Relaxed structures: Sc2Al3Ge2

Films of Sc2Al3Ge2 with (100) faces were cut to different thicknesses. Each has the bulk's composition, and bare surfaces. Indices refer to the conventional cell of the ordered crystal (C2/m). The in-plane lattice was held at the bulk's, and all atoms relaxed.

The (100) surface of Sc2Al3Ge2 (C2/m), 4.8 Å film, relaxed in r2SCAN:
7
Lattice="3.9388 0 0 0 6.4896 0 0 0 16.8095" pbc="T T F"
Al 0 0.235 6.668
Ge 1.969 1.91 7.245
Sc 0 3.861 7.288
Al 1.969 5.825 8.405
Sc 0 1.3 9.521
Ge 1.969 3.25 9.564
Al 0 4.926 10.141

The (100) surface of Sc2Al3Ge2 (C2/m), 4.8 Å film, relaxed in PBEsol:
7
Lattice="3.9237 0 0 0 6.4441 0 0 0 16.8095" pbc="T T F"
Al 0 0.227 6.649
Ge 1.962 1.9 7.259
Sc 0 3.829 7.309
Al 1.962 5.784 8.405
Sc 0 1.295 9.5
Ge 1.962 3.224 9.551
Al 0 4.898 10.16

The (100) surface of Sc2Al3Ge2 (C2/m), 9.6 Å film, relaxed in r2SCAN:
14
Lattice="3.9388 0 0 0 6.4896 0 0 0 21.6137" pbc="T T F"
Al 0 0.278 6.676
Ge 1.969 1.938 7.138
Sc 0 3.987 7.345
Al 1.969 5.902 8.425
Ge 1.969 3.316 9.332
Sc 0 1.324 9.51
Al 0 4.715 10.328
Al 1.969 6.271 11.286
Sc 1.969 3.172 12.104
Ge 0 1.18 12.282
Al 0 5.084 13.189
Sc 1.969 0.509 14.269
Ge 0 2.559 14.475
Al 1.969 4.218 14.937

The (100) surface of Sc2Al3Ge2 (C2/m), 9.6 Å film, relaxed in PBEsol:
14
Lattice="3.9237 0 0 0 6.4441 0 0 0 21.6137" pbc="T T F"
Al 0 0.255 6.663
Ge 1.962 1.915 7.157
Sc 0 3.935 7.376
Al 1.962 5.846 8.426
Ge 1.962 3.267 9.352
Sc 0 1.303 9.501
Al 0 4.662 10.339
Al 1.962 6.247 11.274
Sc 1.962 3.161 12.113
Ge 0 1.198 12.261
Al 0 5.063 13.188
Sc 1.962 0.53 14.237
Ge 0 2.549 14.457
Al 1.962 4.209 14.951

The (100) surface of Sc2Al3Ge2 (C2/m), 14.4 Å film, relaxed in r2SCAN:
21
Lattice="3.9388 0 0 0 6.4896 0 0 0 26.4179" pbc="T T F"
Al 0 0.277 6.68
Ge 1.969 1.928 7.104
Sc 0 3.968 7.339
Al 1.969 5.898 8.434
Ge 1.969 3.31 9.339
Sc 0 1.33 9.511
Al 0 4.717 10.308
Al 1.969 6.247 11.29
Sc 1.969 3.298 12.146
Ge 0 1.174 12.226
Al 0 5.161 13.209
Ge 0 2.658 14.192
Sc 1.969 0.534 14.272
Al 1.969 4.074 15.128
Al 0 5.605 16.11
Sc 0 2.501 16.907
Ge 1.969 0.522 17.079
Al 1.969 4.423 17.983
Sc 0 6.353 19.079
Ge 1.969 1.904 19.314
Al 0 3.554 19.738

The (100) surface of Sc2Al3Ge2 (C2/m), 14.4 Å film, relaxed in PBEsol:
21
Lattice="3.9237 0 0 0 6.4441 0 0 0 26.4179" pbc="T T F"
Al 0 0.246 6.673
Ge 1.962 1.902 7.14
Sc 0 3.914 7.379
Al 1.962 5.835 8.438
Ge 1.962 3.252 9.367
Sc 0 1.3 9.509
Al 0 4.656 10.326
Al 1.962 6.212 11.287
Ge 0 1.181 12.214
Sc 1.962 3.268 12.16
Al 0 5.125 13.209
Ge 0 2.624 14.204
Sc 1.962 0.537 14.258
Al 1.962 4.037 15.131
Al 0 5.594 16.092
Sc 0 2.505 16.909
Ge 1.962 0.553 17.051
Al 1.962 4.414 17.98
Sc 0 6.335 19.039
Ge 1.962 1.903 19.278
Al 0 3.559 19.745
